Relaxed structures: InGa3PSb3

In InGa3PSb3, one Ga atom in 12 was replaced by Ge or Sn. All runs used one cell of 32 atoms, in which the atoms and the lattice relaxed.

InGa3PSb3 (R3m), relaxed in r2SCAN:
{"group": "R3m", "cell": {"a": 8.572, "c": 10.555}, "sites": [["Ga", "9b", 0.1756, 0.3512, 0.3375], ["In", "3a", 0, 0, 0.9855], ["P", "3a", 0, 0, 0.7406], ["Sb", "9b", 0.172, 0.3441, 0.0871]]}

InGa3PSb3 (R3m), relaxed in PBEsol:
{"group": "R3m", "cell": {"a": 8.537, "c": 10.515}, "sites": [["Ga", "9b", 0.1758, 0.3517, 0.3376], ["In", "3a", 0, 0, 0.9853], ["P", "3a", 0, 0, 0.7408], ["Sb", "9b", 0.1721, 0.3442, 0.0871]]}

InGa3PSb3 (R3m), relaxed in HSE06:
{"group": "R3m", "cell": {"a": 8.575, "c": 10.558}, "sites": [["Ga", "9b", 0.1755, 0.3511, 0.3375], ["In", "3a", 0, 0, 0.9857], ["P", "3a", 0, 0, 0.741], ["Sb", "9b", 0.1719, 0.3437, 0.0869]]}

Ge substituting for Ga in InGa3PSb3 (R3m), 1 in 12, relaxed in r2SCAN:
32
Lattice="0 -9.9952 -3.5142 8.5789 4.9946 -3.5056 8.5789 -4.9946 3.5056" pbc="T T T"
Ga 4.289 -9.859 -3.464
Ga 12.869 -9.859 -3.464
Ga 6.305 -6.351 -3.471
Ga 10.853 -6.351 -3.471
Ga 2.274 -6.309 -3.461
Ga 14.884 -6.309 -3.461
Ga 6.54 1.214 -3.47
Ga 10.618 1.214 -3.47
Ge 8.579 -2.364 -3.434
P 4.279 -7.512 -2.737
P 12.879 -7.512 -2.737
P 8.579 0.077 -2.733
Sb 2.226 -11.279 -2.604
Sb 14.932 -11.279 -2.604
Sb 0 -7.421 -2.61
Sb 8.579 -7.408 -2.599
Sb 2.085 -3.79 -2.607
Sb 6.489 -3.84 -2.598
Sb 10.669 -3.84 -2.598
Sb 15.073 -3.79 -2.607
Sb 4.293 0.086 -2.6
Sb 12.865 0.086 -2.6
In 4.278 -7.477 -0.155
In 12.88 -7.477 -0.155
In 8.579 0.019 -0.142
Ga 8.579 -7.358 0.043
Ga 6.564 -3.816 0.056
Ga 10.594 -3.816 0.056
P 8.579 -5.004 0.782
Sb 6.37 -1.298 0.908
Sb 10.787 -1.298 0.908
In 8.579 -5.008 3.371

Ge substituting for Ga in InGa3PSb3 (R3m), 1 in 12, relaxed in PBEsol:
32
Lattice="0 -9.9463 -3.5 8.5466 4.9704 -3.4922 8.5466 -4.9704 3.4922" pbc="T T T"
Ga 6.282 -6.319 -3.458
Ga 10.811 -6.319 -3.458
Ga 6.517 1.198 -3.456
Ga 10.576 1.198 -3.456
Ga 4.272 -9.807 -3.45
Ga 12.821 -9.807 -3.45
Ga 2.271 -6.276 -3.446
Ga 14.822 -6.276 -3.446
Ge 8.547 -2.354 -3.427
P 4.265 -7.473 -2.724
P 12.828 -7.473 -2.724
P 8.547 0.055 -2.723
Sb 2.217 -11.228 -2.595
Sb 14.876 -11.228 -2.595
Sb 8.547 -7.371 -2.59
Sb 2.076 -3.77 -2.598
Sb 6.463 -3.816 -2.586
Sb 10.63 -3.816 -2.586
Sb 15.017 -3.77 -2.598
Sb 4.273 0.087 -2.59
In 4.263 -7.439 -0.157
In 12.83 -7.439 -0.157
In 8.547 0.016 -0.143
Ga 8.547 -7.319 0.044
Ga 6.544 -3.796 0.06
Ga 10.549 -3.796 0.06
P 8.547 -4.98 0.782
Sb 8.547 -12.351 0.885
Sb 4.273 -4.883 0.902
Sb 6.345 -1.289 0.905
Sb 10.749 -1.289 0.905
In 8.547 -4.984 3.358

Sn substituting for Ga in InGa3PSb3 (R3m), 1 in 12, relaxed in r2SCAN:
32
Lattice="0 -10.0312 -3.5225 8.6279 5.0155 -3.5223 8.6279 -5.0155 3.5223" pbc="T T T"
Ga 4.315 -9.894 -3.472
Ga 12.941 -9.894 -3.472
Ga 6.335 -6.397 -3.481
Ga 10.921 -6.397 -3.481
Ga 2.31 -6.318 -3.498
Ga 14.946 -6.318 -3.498
Sn 8.628 -2.383 -3.454
Ga 6.56 1.246 -3.484
Ga 10.696 1.246 -3.484
P 4.302 -7.547 -2.748
P 12.953 -7.547 -2.748
P 8.628 0.168 -2.708
Sb 2.243 -11.306 -2.605
Sb 15.012 -11.306 -2.605
Sb 8.628 -7.427 -2.597
Sb 6.416 -3.904 -2.557
Sb 10.84 -3.904 -2.557
Sb 4.327 0.083 -2.599
Sb 12.928 0.083 -2.599
In 4.34 -7.501 -0.159
In 12.915 -7.501 -0.159
In 8.628 0.029 -0.11
Ga 8.628 -7.387 0.05
Ga 6.588 -3.843 0.095
Ga 10.668 -3.843 0.095
Sb 8.628 -12.451 0.768
P 8.628 -5.032 0.781
Sb 6.547 -8.819 0.908
Sb 10.709 -8.819 0.908
Sb 6.396 -1.3 0.896
Sb 10.86 -1.3 0.896
In 8.628 -5.05 3.369

Sn substituting for Ga in InGa3PSb3 (R3m), 1 in 12, relaxed in PBEsol:
32
Lattice="0 -9.9806 -3.5109 8.594 4.9894 -3.5084 8.594 -4.9894 3.5084" pbc="T T T"
Ga 4.299 -9.842 -3.462
Ga 12.889 -9.842 -3.462
Ga 6.312 -6.362 -3.471
Ga 10.876 -6.362 -3.471
Ga 2.312 -6.284 -3.484
Ga 14.876 -6.284 -3.484
Sn 8.594 -2.381 -3.456
Ga 6.539 1.229 -3.469
Ga 10.649 1.229 -3.469
P 4.291 -7.508 -2.738
P 12.897 -7.508 -2.738
P 8.594 0.146 -2.697
Sb 2.235 -11.251 -2.599
Sb 14.953 -11.251 -2.599
Sb 8.594 -7.389 -2.588
Sb 4.308 0.085 -2.591
Sb 12.88 0.085 -2.591
Sb 6.384 -3.878 -2.543
Sb 10.804 -3.878 -2.543
In 4.328 -7.459 -0.163
In 12.86 -7.459 -0.163
In 8.594 0.026 -0.111
Ga 8.594 -7.347 0.05
Ga 6.569 -3.821 0.1
Ga 10.619 -3.821 0.1
Sb 8.594 -12.379 0.748
P 8.594 -5.009 0.78
Sb 6.523 -8.774 0.904
Sb 10.665 -8.774 0.904
Sb 6.37 -1.291 0.895
Sb 10.818 -1.291 0.895
In 8.594 -5.023 3.356

Sn substituting for Ga in InGa3PSb3 (R3m), 1 in 12, relaxed in HSE06:
32
Lattice="0 -10.0277 -3.5286 8.635 5.0127 -3.5253 8.635 -5.0127 3.5253" pbc="T T T"
Ga 4.318 -9.891 -3.48
Ga 12.952 -9.891 -3.48
Ga 6.346 -6.388 -3.489
Ga 10.924 -6.388 -3.489
Ga 2.315 -6.314 -3.501
Ga 14.955 -6.314 -3.501
Sn 8.635 -2.388 -3.47
Ga 6.564 1.235 -3.487
Ga 10.706 1.235 -3.487
P 4.31 -7.541 -2.747
P 12.959 -7.541 -2.747
P 8.635 0.138 -2.709
Sb 2.241 -11.304 -2.614
Sb 15.029 -11.304 -2.614
Sb 8.635 -7.428 -2.603
Sb 6.425 -3.888 -2.563
Sb 10.845 -3.888 -2.563
Sb 4.326 0.08 -2.605
Sb 12.944 0.08 -2.605
In 4.347 -7.497 -0.161
In 12.923 -7.497 -0.161
In 8.635 0.025 -0.109
Ga 8.635 -7.385 0.048
Ga 6.595 -3.836 0.095
Ga 10.675 -3.836 0.095
Sb 8.635 -12.446 0.768
P 8.635 -5.028 0.786
Sb 6.55 -8.814 0.907
Sb 10.72 -8.814 0.907
Sb 6.403 -1.295 0.899
Sb 10.867 -1.295 0.899
In 8.635 -5.048 3.373
